HfTi3CrN4 (Cm)

HfTi3CrN4 was built from Ti4VN4 (I4/m) by replacing V by Cr, then replacing 25% of the Ti by Hf in an ordered pattern.

r2SCAN: meta-GGA DFT (our DFT code), gave the structure
HSE06: hybrid DFT (our DFT code), at the r2SCAN geometry
PBEsol: plane-wave DFT (our DFT code), relaxed for itself

Computing times, on virtual CPUs of a shared Intel Xeon server
Method | k-points | One run
r2SCAN (our DFT code) | 9×9×9 | 2.3 min on 6 CPUs
r2SCAN (VASP) | 9×9×9 | not given
PBEsol (our DFT code) | 9×9×9 | 2 min on 4 CPUs
HSE06 (our DFT code) | 9×9×9 | 7.8 min on 16 CPUs
HSE03 (our DFT code) | 9×9×9 | 9.1 min on 16 CPUs
PBEsol+DMFT (w2dynamics) | 10×10×10 | not given
One run is the wall time to compute the 9-atom cell from scratch, at fixed geometry with those k-points, plus any analysis of its bands, orbitals and charges, which differs between methods. DMFT's k-points and times are for primitive cells, which can have fewer atoms, and one run covers its bands and all the iterations of its loop.

r2SCAN tends to overstate a metal's moments. HSE06 tends to make a metal's bands too wide and its moments too large, so a GGA is often nearer to measurement. The density of states is a broadened average over interpolated bands, and can be 20% or more from the value at the Fermi level itself. The spins were started parallel, and another order may lie lower.

data_HfTi3CrN4
_symmetry_space_group_name_H-M 'Cm'
_symmetry_Int_Tables_number 8
_cell_length_a 9.401
_cell_length_b 4.335
_cell_length_c 6.644
_cell_angle_alpha 90
_cell_angle_beta 134.22
_cell_angle_gamma 90
loop_
_atom_site_label
_atom_site_fract_x
_atom_site_fract_y
_atom_site_fract_z
N1 0.7061 0 0.6087
N2 0.2979 0 0.3998
N3 0.0946 0 0.798
N4 0.8988 0 0.1976
Hf1 0.3946 0 0.1936
Ti1 0.606 0 0.7981
Ti2 0.1912 0 0.5811
Ti3 0.8132 0 0.427
Cr1 0.9976 0 0.9961

Formation energy (eV/atom): r2SCAN gives −1.575, PBEsol gives −1.570
Spin moment per atom (μB): r2SCAN gives 0.14, HSE06 gives 0.12, PBEsol gives 0.03
Volume per atom (Å³): r2SCAN gives 10.78, PBEsol gives 10.35
Density of states within 0.4 eV of E_F (states/eV per atom): r2SCAN gives 0.41, HSE06 gives 0.30, PBEsol gives 0.39

It has no band gap in r2SCAN. It has none in HSE06 or HSE03 either. Dynamical mean-field theory (PBEsol+DMFT in w2dynamics; U = 5.7 eV and J = 0.7 eV on Cr d; U = 4.6 eV and J = 0.57 eV on Ti d; a static U of 6 eV on N p) describes the paramagnet at 600 K. Such results depend on U and J, and some true Mott insulators stay metals. The paramagnet is a metal whose quasiparticles are damped, so its mass enhancement is rough. It has a mass enhancement of 1.8 and unscreened d moments of up to 1.0 μB.

At 0 K, the machine-learned potential SevenNet-l3i5 finds no imaginary vibration in a supercell of 72 atoms. Its r2SCAN energy of mixing from Ti4CrN4 and Hf4CrN4 in the I4/m structure is +16 meV/atom.